Relaxed structures: Zn6S3Se2Te

One point defect at a time was put into Zn6S3Se2Te: Te-on-Zn antisite (site 4 of 6); Se vacancy (site 2 of 2); O interstitial. The perfect cell has 36 atoms. Its lattice was held, and the atoms relaxed.

Zn6S3Se2Te (P3m1), relaxed in HSE06:
{"group": "P3m1", "cell": {"a": 3.985, "c": 19.572}, "sites": [["S", "1b", "1/3", "2/3", 0.8037], ["S", "1c", "2/3", "1/3", 0.2863], ["S", "1c", "2/3", "1/3", 0.96], ["Se", "1a", 0, 0, 0.1226], ["Se", "1b", "1/3", "2/3", 0.4485], ["Te", "1a", 0, 0, 0.6273], ["Zn", "1a", 0, 0, 0.4921], ["Zn", "1a", 0, 0, 0.9963], ["Zn", "1b", "1/3", "2/3", 0.3223], ["Zn", "1b", "1/3", "2/3", 0.6847], ["Zn", "1c", "2/3", "1/3", 0.1664], ["Zn", "1c", "2/3", "1/3", 0.8397]]}

Zn6S3Se2Te (P3m1), relaxed in PBEsol:
{"group": "P3m1", "cell": {"a": 3.935, "c": 19.335}, "sites": [["S", "1b", "1/3", "2/3", 0.196], ["S", "1c", "2/3", "1/3", 0.0399], ["S", "1c", "2/3", "1/3", 0.7136], ["Se", "1a", 0, 0, 0.8775], ["Se", "1b", "1/3", "2/3", 0.5517], ["Te", "1a", 0, 0, 0.3728], ["Zn", "1a", 0, 0, 0.004], ["Zn", "1a", 0, 0, 0.5078], ["Zn", "1b", "1/3", "2/3", 0.3148], ["Zn", "1b", "1/3", "2/3", 0.678], ["Zn", "1c", "2/3", "1/3", 0.1603], ["Zn", "1c", "2/3", "1/3", 0.8335]]}

Zn6S3Se2Te (P3m1), relaxed in r2SCAN+D3(BJ):
{"group": "P3m1", "cell": {"a": 3.939, "c": 19.347}, "sites": [["S", "1b", "1/3", "2/3", 0.804], ["S", "1c", "2/3", "1/3", 0.2864], ["S", "1c", "2/3", "1/3", 0.9601], ["Se", "1a", 0, 0, 0.1226], ["Se", "1b", "1/3", "2/3", 0.4483], ["Te", "1a", 0, 0, 0.6272], ["Zn", "1a", 0, 0, 0.4921], ["Zn", "1a", 0, 0, 0.9961], ["Zn", "1b", "1/3", "2/3", 0.3221], ["Zn", "1b", "1/3", "2/3", 0.6851], ["Zn", "1c", "2/3", "1/3", 0.1664], ["Zn", "1c", "2/3", "1/3", 0.8397]]}

A neutral Te-on-Zn antisite (site 4 of 6) in Zn6S3Se2Te (P3m1), 36-atom cell, relaxed in HSE06:
36
Lattice="5.9779 3.4514 0 5.9779 -3.4514 0 0 0 -19.572" pbc="T T T"
Se 8.258 0.108 -17.353
Se 6.027 3.145 -17.353
Se 3.95 0.02 -17.302
Zn 2.111 -1.105 -16.309
Zn 4.004 2.175 -16.309
Te 6.648 -1.539 -16.032
S 9.964 -1.121 -13.964
S 7.945 2.285 -13.963
S 5.919 -1.117 -13.51
Zn 2.024 1.132 -13.23
Zn 9.871 1.136 -13.167
Zn 5.944 1.236 -13.168
Se 2.013 1.138 -10.754
Se 9.93 1.14 -10.719
Se 5.969 1.183 -10.719
Zn 5.98 -3.422 -9.911
Zn 3.985 -0.001 -9.907
Zn 7.945 -0.018 -9.911
Te 5.952 -3.435 -7.29
Te 3.955 0.017 -7.287
Te 7.943 0.013 -7.29
Zn 3.96 -2.283 -6.197
Zn 7.937 -2.282 -6.189
Zn 5.949 1.163 -6.197
S 3.952 -2.277 -3.884
S 7.925 -2.275 -3.877
S 5.94 1.166 -3.884
Zn 1.956 -1.128 -3.228
Zn 5.933 -1.126 -3.176
Zn 9.925 -1.131 -3.228
S 9.905 -1.108 -0.895
S 7.904 2.329 -0.895
S 5.905 -1.109 -0.827
Zn 5.918 -3.414 -0.248
Zn 7.908 0.032 -0.248
Zn 3.85 0.078 -0.115

A neutral Te-on-Zn antisite (site 4 of 6) in Zn6S3Se2Te (P3m1), 36-atom cell, relaxed in PBEsol:
36
Lattice="5.902 3.4075 0 5.902 -3.4075 0 0 0 -19.3351" pbc="T T T"
Se 8.185 0.118 -17.151
Se 5.957 3.071 -17.153
Se 3.968 -0.021 -17.083
Zn 2.103 -1.086 -16.109
Zn 3.959 2.127 -16.109
Te 6.581 -1.53 -15.802
S 9.844 -1.099 -13.8
S 7.843 2.249 -13.799
S 5.822 -1.087 -13.309
Zn 1.997 1.121 -13.124
Zn 9.734 1.119 -13.012
Zn 5.867 1.237 -13.011
Se 1.993 1.123 -10.657
Se 9.806 1.124 -10.59
Se 5.898 1.172 -10.589
Zn 5.916 -3.369 -9.795
Zn 3.933 0.003 -9.792
Zn 7.845 -0.028 -9.796
Te 5.875 -3.388 -7.207
Te 3.898 0.02 -7.204
Te 7.838 0.012 -7.207
Zn 3.906 -2.252 -6.116
Zn 7.832 -2.252 -6.101
Zn 5.87 1.149 -6.116
S 3.896 -2.247 -3.832
S 7.818 -2.245 -3.82
S 5.859 1.153 -3.832
Zn 9.794 -1.115 -3.189
Zn 7.828 2.294 -3.189
Zn 5.852 -1.11 -3.137
S 9.766 -1.092 -0.878
S 7.794 2.306 -0.879
S 5.811 -1.087 -0.813
Zn 5.829 -3.363 -0.245
Zn 7.791 0.036 -0.244
Zn 3.785 0.083 -0.113

A neutral Te-on-Zn antisite (site 4 of 6) in Zn6S3Se2Te (P3m1), 36-atom cell, relaxed in r2SCAN:
36
Lattice="5.9422 3.4308 0 5.9422 -3.4308 0 0 0 -19.4491" pbc="T T T"
Se 8.234 0.116 -17.252
Se 3.929 0.018 -17.198
Se 5.996 3.104 -17.25
Zn 2.107 -1.108 -16.205
Zn 3.993 2.158 -16.205
Te 6.61 -1.528 -15.915
S 9.908 -1.109 -13.877
S 7.895 2.265 -13.877
S 5.865 -1.099 -13.402
Zn 2.008 1.127 -13.173
Zn 9.803 1.128 -13.082
Zn 5.905 1.238 -13.081
Se 2.003 1.131 -10.701
Se 9.868 1.132 -10.648
Se 5.935 1.18 -10.648
Zn 5.949 -3.395 -9.849
Zn 3.959 0.001 -9.846
Zn 7.895 -0.024 -9.849
Te 5.916 -3.413 -7.243
Te 3.928 0.018 -7.24
Te 7.894 0.012 -7.243
Zn 3.935 -2.269 -6.156
Zn 5.912 1.155 -6.156
Zn 7.888 -2.268 -6.144
S 3.928 -2.263 -3.859
S 5.903 1.158 -3.859
S 7.877 -2.262 -3.849
Zn 1.944 -1.122 -3.211
Zn 5.898 -1.119 -3.154
Zn 9.866 -1.124 -3.211
S 9.845 -1.101 -0.892
S 7.856 2.316 -0.892
S 5.867 -1.101 -0.817
Zn 5.881 -3.394 -0.246
Zn 7.86 0.034 -0.248
Zn 3.823 0.079 -0.122

A neutral Te-on-Zn antisite (site 4 of 6) in Zn6S3Se2Te (P3m1), 36-atom cell, relaxed in r2SCAN+D3(BJ):
36
Lattice="5.909 3.4116 0 5.909 -3.4116 0 0 0 -19.347" pbc="T T T"
Se 8.19 0.112 -17.165
Se 5.967 3.085 -17.165
Se 3.926 0.007 -17.105
Zn 2.102 -1.106 -16.119
Zn 3.978 2.143 -16.12
Te 6.575 -1.523 -15.821
S 9.852 -1.099 -13.805
S 7.848 2.251 -13.805
S 5.825 -1.088 -13.321
Zn 1.995 1.123 -13.113
Zn 9.743 1.122 -13.014
Zn 5.869 1.236 -13.014
Se 1.993 1.123 -10.652
Se 9.811 1.124 -10.592
Se 5.901 1.175 -10.592
Zn 5.916 -3.373 -9.798
Zn 3.938 0 -9.795
Zn 7.848 -0.027 -9.799
Te 5.883 -3.394 -7.208
Te 3.905 0.018 -7.205
Te 7.849 0.012 -7.208
Zn 3.913 -2.256 -6.121
Zn 7.843 -2.255 -6.107
Zn 5.879 1.149 -6.121
S 3.906 -2.25 -3.835
S 7.832 -2.248 -3.824
S 5.87 1.152 -3.835
Zn 1.933 -1.116 -3.196
Zn 9.811 -1.118 -3.196
Zn 5.864 -1.112 -3.138
S 9.787 -1.095 -0.886
S 7.811 2.305 -0.886
S 5.83 -1.092 -0.811
Zn 5.845 -3.372 -0.249
Zn 7.812 0.035 -0.249
Zn 3.801 0.079 -0.122

A neutral Se vacancy (site 2 of 2) in Zn6S3Se2Te (P3m1), 36-atom cell, relaxed in HSE06:
35
Lattice="5.9779 3.4514 0 5.9779 -3.4514 0 0 0 -19.572" pbc="T T T"
Zn 3.986 -0.089 -19.535
Zn 7.942 -0.089 -19.535
Zn 5.964 3.298 -19.538
Se 3.844 0.023 -17.112
Se 8.085 0.023 -17.112
Zn 4.572 2.416 -16.505
Zn 7.357 2.416 -16.505
Zn 5.964 -0.76 -16.238
S 1.925 -1.079 -14.091
S 10.003 -1.079 -14.091
S 5.964 -1.088 -13.966
Zn 3.921 -2.253 -13.365
Zn 8.007 -2.253 -13.365
Zn 5.964 1.266 -13.243
Se 3.963 -2.267 -10.85
Se 7.966 -2.267 -10.85
Se 5.964 1.181 -10.778
Zn 5.964 -3.403 -9.968
Zn 3.957 0.02 -9.953
Zn 7.972 0.02 -9.953
Te 3.967 -0.025 -7.28
Te 7.962 -0.025 -7.28
Te 5.964 3.431 -7.284
Zn 1.976 1.124 -6.139
Zn 5.964 1.12 -6.15
Zn 9.953 1.124 -6.139
S 1.982 1.097 -3.788
S 5.964 1.078 -3.791
S 9.947 1.097 -3.788
Zn 3.984 2.245 -3.078
Zn 7.944 2.245 -3.078
Zn 5.964 -1.231 -3.049
S 5.964 -1.289 -0.656
S 3.979 2.218 -0.704
S 7.95 2.218 -0.704

A neutral Se vacancy (site 2 of 2) in Zn6S3Se2Te (P3m1), 36-atom cell, relaxed in PBEsol:
35
Lattice="5.902 3.4075 0 5.902 -3.4075 0 0 0 -19.3351" pbc="T T T"
Zn 5.889 3.173 -18.988
Se 3.788 0.046 -16.929
Se 7.989 0.046 -16.929
Zn 4.484 2.416 -16.388
Zn 7.293 2.416 -16.388
Zn 5.889 -0.709 -16.042
S 1.887 -1.033 -13.988
S 9.89 -1.033 -13.988
S 5.889 -1.05 -13.799
Zn 3.86 -2.198 -13.239
Zn 7.917 -2.198 -13.239
Zn 5.889 1.278 -13.11
Se 3.906 -2.224 -10.751
Se 7.871 -2.224 -10.751
Se 5.889 1.182 -10.671
Zn 5.889 -3.341 -9.854
Zn 3.907 0.031 -9.834
Zn 7.87 0.031 -9.834
Te 3.915 -0.028 -7.197
Te 7.862 -0.028 -7.197
Te 5.889 3.384 -7.2
Zn 5.889 1.099 -6.051
Zn 1.951 1.107 -6.04
Zn 9.826 1.107 -6.04
S 5.889 1.037 -3.727
S 1.965 1.073 -3.724
S 9.812 1.073 -3.724
Zn 5.889 -1.252 -2.965
Zn 3.95 2.21 -3.009
Zn 7.827 2.21 -3.009
S 3.947 2.164 -0.665
S 7.83 2.164 -0.665
S 5.889 -1.344 -0.601
Zn 3.939 -0.129 -0.012
Zn 7.838 -0.129 -0.012

A neutral Se vacancy (site 2 of 2) in Zn6S3Se2Te (P3m1), 36-atom cell, relaxed in r2SCAN:
35
Lattice="5.9422 3.4308 0 5.9422 -3.4308 0 0 0 -19.4491" pbc="T T T"
Zn 3.965 -0.111 -19.44
Zn 7.892 -0.111 -19.44
Zn 5.929 3.23 -19.23
Se 3.822 0.037 -17.019
Se 8.035 0.037 -17.019
Zn 4.546 2.418 -16.451
Zn 7.311 2.418 -16.451
Zn 5.929 -0.722 -16.134
S 1.904 -1.056 -14.04
S 9.954 -1.056 -14.04
S 5.929 -1.07 -13.882
Zn 3.891 -2.227 -13.302
Zn 7.967 -2.227 -13.302
Zn 5.929 1.274 -13.172
Se 3.936 -2.248 -10.801
Se 7.922 -2.248 -10.801
Se 5.929 1.18 -10.723
Zn 5.929 -3.375 -9.91
Zn 3.933 0.023 -9.891
Zn 7.924 0.023 -9.891
Te 3.943 -0.026 -7.234
Te 7.915 -0.026 -7.234
Te 5.929 3.409 -7.237
Zn 1.964 1.117 -6.088
Zn 5.929 1.11 -6.098
Zn 9.893 1.117 -6.088
S 1.975 1.086 -3.755
S 5.929 1.057 -3.758
S 9.883 1.086 -3.755
Zn 5.929 -1.246 -3.002
Zn 3.971 2.23 -3.041
Zn 7.886 2.23 -3.041
S 3.965 2.191 -0.684
S 7.892 2.191 -0.684
S 5.929 -1.322 -0.624

A neutral Se vacancy (site 2 of 2) in Zn6S3Se2Te (P3m1), 36-atom cell, relaxed in r2SCAN+D3(BJ):
35
Lattice="5.909 3.4116 0 5.909 -3.4116 0 0 0 -19.347" pbc="T T T"
Zn 5.896 3.184 -18.976
Se 3.802 0.045 -16.941
Se 7.989 0.045 -16.941
Zn 4.487 2.428 -16.399
Zn 7.305 2.428 -16.399
Zn 5.896 -0.73 -16.059
S 1.888 -1.039 -13.994
S 9.903 -1.039 -13.994
S 5.896 -1.061 -13.815
Zn 3.864 -2.206 -13.245
Zn 7.928 -2.206 -13.245
Zn 5.896 1.272 -13.116
Se 3.912 -2.232 -10.758
Se 7.88 -2.232 -10.758
Se 5.896 1.178 -10.678
Zn 5.896 -3.35 -9.86
Zn 3.911 0.027 -9.841
Zn 7.88 0.027 -9.841
Te 3.92 -0.027 -7.201
Te 7.871 -0.027 -7.201
Te 5.896 3.389 -7.204
Zn 5.896 1.102 -6.057
Zn 1.953 1.11 -6.046
Zn 9.838 1.11 -6.046
S 5.896 1.041 -3.73
S 1.967 1.079 -3.726
S 9.824 1.079 -3.726
Zn 5.896 -1.252 -2.965
Zn 3.957 2.218 -3.011
Zn 7.834 2.218 -3.011
S 3.956 2.175 -0.666
S 7.835 2.175 -0.666
S 5.896 -1.342 -0.598
Zn 3.942 -0.124 -0.016
Zn 7.849 -0.124 -0.016

A neutral O interstitial in Zn6S3Se2Te (P3m1), 36-atom cell, relaxed in HSE06:
37
Lattice="5.9779 3.4514 0 5.9779 -3.4514 0 0 0 -19.572" pbc="T T T"
Se 3.914 -0.041 -17.195
Se 7.912 -0.032 -17.171
Se 5.921 3.416 -17.171
Zn 5.903 -1.179 -16.37
Zn 3.924 2.25 -16.37
Zn 7.905 2.263 -16.336
S 5.815 -1.209 -14.035
S 3.853 2.189 -14.035
S 7.845 2.228 -13.992
Zn 7.79 -2.351 -13.371
Zn 9.83 1.019 -13.371
Zn 5.847 1.075 -13.326
Se 7.651 -2.299 -10.924
Se 9.805 0.872 -10.924
Se 5.882 1.095 -10.832
Zn 3.457 -0.305 -10.399
Zn 7.829 -0.09 -9.815
Zn 11.807 -0.078 -9.815
Te 4.672 0.396 -8.328
Te 6.207 -3.293 -7.151
Te 8.223 0.119 -7.151
O 4.123 0.08 -6.292
Zn 4.195 -1.899 -6.101
Zn 2.445 1.131 -6.101
Zn 6.036 1.184 -6.036
S 4.072 -2.245 -3.77
S 2.084 1.198 -3.77
S 6.058 1.197 -3.727
Zn 2.087 -1.096 -3.084
Zn 6.059 -1.118 -3.084
Zn 10.032 -1.097 -3.084
S 2.012 -1.139 -0.743
S 6.005 -1.141 -0.739
S 9.985 -1.132 -0.739
Zn 0.019 0.009 -0.062
Zn 4.001 0.009 -0.081
Zn 7.988 0.012 -0.062

A neutral O interstitial in Zn6S3Se2Te (P3m1), 36-atom cell, relaxed in PBEsol:
37
Lattice="5.902 3.4075 0 5.902 -3.4075 0 0 0 -19.3351" pbc="T T T"
Se 3.857 -0.045 -16.993
Se 7.805 -0.032 -16.968
Se 5.843 3.368 -16.968
Zn 5.823 -1.167 -16.177
Zn 3.868 2.219 -16.177
Zn 7.8 2.232 -16.129
S 5.731 -1.202 -13.871
S 3.792 2.156 -13.871
S 7.734 2.194 -13.814
Zn 7.685 -2.326 -13.217
Zn 9.697 1.003 -13.217
Zn 5.754 1.051 -13.187
Se 7.532 -2.258 -10.797
Se 9.679 0.837 -10.797
Se 5.809 1.082 -10.718
Zn 3.367 -0.328 -10.269
Zn 7.72 -0.088 -9.68
Zn 11.653 -0.086 -9.68
Te 4.627 0.399 -8.257
Te 6.149 -3.252 -7.062
Te 8.127 0.136 -7.062
O 4.111 0.102 -6.162
Zn 4.17 -1.869 -6.026
Zn 2.434 1.138 -6.026
Zn 5.96 1.169 -5.941
S 4.025 -2.219 -3.723
S 2.058 1.188 -3.723
S 5.991 1.187 -3.659
Zn 2.07 -1.076 -3.051
Zn 5.986 -1.102 -3.047
Zn 9.908 -1.08 -3.047
S 1.99 -1.123 -0.735
S 5.93 -1.127 -0.727
S 9.859 -1.116 -0.727
Zn 0.022 0.008 -0.07
Zn 3.952 0.01 -0.091
Zn 7.888 0.015 -0.07

A neutral O interstitial in Zn6S3Se2Te (P3m1), 36-atom cell, relaxed in r2SCAN:
37
Lattice="5.9422 3.4308 0 5.9422 -3.4308 0 0 0 -19.4491" pbc="T T T"
Se 3.888 -0.043 -17.09
Se 7.863 -0.032 -17.065
Se 5.885 3.395 -17.065
Zn 5.866 -1.172 -16.272
Zn 3.899 2.235 -16.272
Zn 7.856 2.248 -16.232
S 5.778 -1.203 -13.952
S 3.828 2.174 -13.952
S 7.795 2.213 -13.903
Zn 7.743 -2.338 -13.297
Zn 9.77 1.013 -13.297
Zn 5.806 1.065 -13.247
Se 7.597 -2.273 -10.866
Se 9.753 0.854 -10.866
Se 5.863 1.098 -10.768
Zn 3.374 -0.339 -10.317
Zn 7.791 -0.087 -9.744
Zn 11.743 -0.071 -9.744
Te 4.636 0.389 -8.304
Te 6.183 -3.272 -7.1
Te 8.181 0.129 -7.1
O 4.113 0.088 -6.217
Zn 4.185 -1.885 -6.055
Zn 2.441 1.136 -6.055
Zn 5.985 1.169 -5.998
S 4.051 -2.233 -3.74
S 2.072 1.194 -3.74
S 6.026 1.192 -3.699
Zn 2.076 -1.088 -3.069
Zn 6.025 -1.108 -3.064
Zn 9.976 -1.09 -3.064
S 2.001 -1.132 -0.739
S 5.97 -1.134 -0.732
S 9.926 -1.125 -0.732
Zn 0.02 0.009 -0.066
Zn 3.977 0.009 -0.087
Zn 7.941 0.013 -0.066

A neutral O interstitial in Zn6S3Se2Te (P3m1), 36-atom cell, relaxed in r2SCAN+D3(BJ):
37
Lattice="5.909 3.4116 0 5.909 -3.4116 0 0 0 -19.347" pbc="T T T"
Se 3.863 -0.044 -17.002
Se 7.817 -0.032 -16.976
Se 5.851 3.374 -16.976
Zn 5.831 -1.167 -16.188
Zn 3.875 2.222 -16.188
Zn 7.811 2.235 -16.143
S 5.739 -1.199 -13.879
S 3.8 2.158 -13.879
S 7.748 2.199 -13.824
Zn 7.694 -2.325 -13.227
Zn 9.712 1.003 -13.227
Zn 5.769 1.057 -13.187
Se 7.551 -2.264 -10.806
Se 9.694 0.848 -10.806
Se 5.81 1.08 -10.721
Zn 3.4 -0.311 -10.301
Zn 7.737 -0.087 -9.69
Zn 11.671 -0.079 -9.69
Te 4.603 0.383 -8.241
Te 6.159 -3.25 -7.066
Te 8.143 0.136 -7.066
O 4.095 0.09 -6.163
Zn 4.173 -1.879 -6.02
Zn 2.429 1.142 -6.02
Zn 5.966 1.17 -5.964
S 4.028 -2.224 -3.717
S 2.058 1.189 -3.717
S 5.993 1.186 -3.675
Zn 2.066 -1.082 -3.055
Zn 5.99 -1.101 -3.048
Zn 9.92 -1.085 -3.048
S 1.99 -1.126 -0.735
S 5.936 -1.128 -0.726
S 9.87 -1.119 -0.726
Zn 0.021 0.008 -0.068
Zn 3.955 0.009 -0.089
Zn 7.896 0.014 -0.068
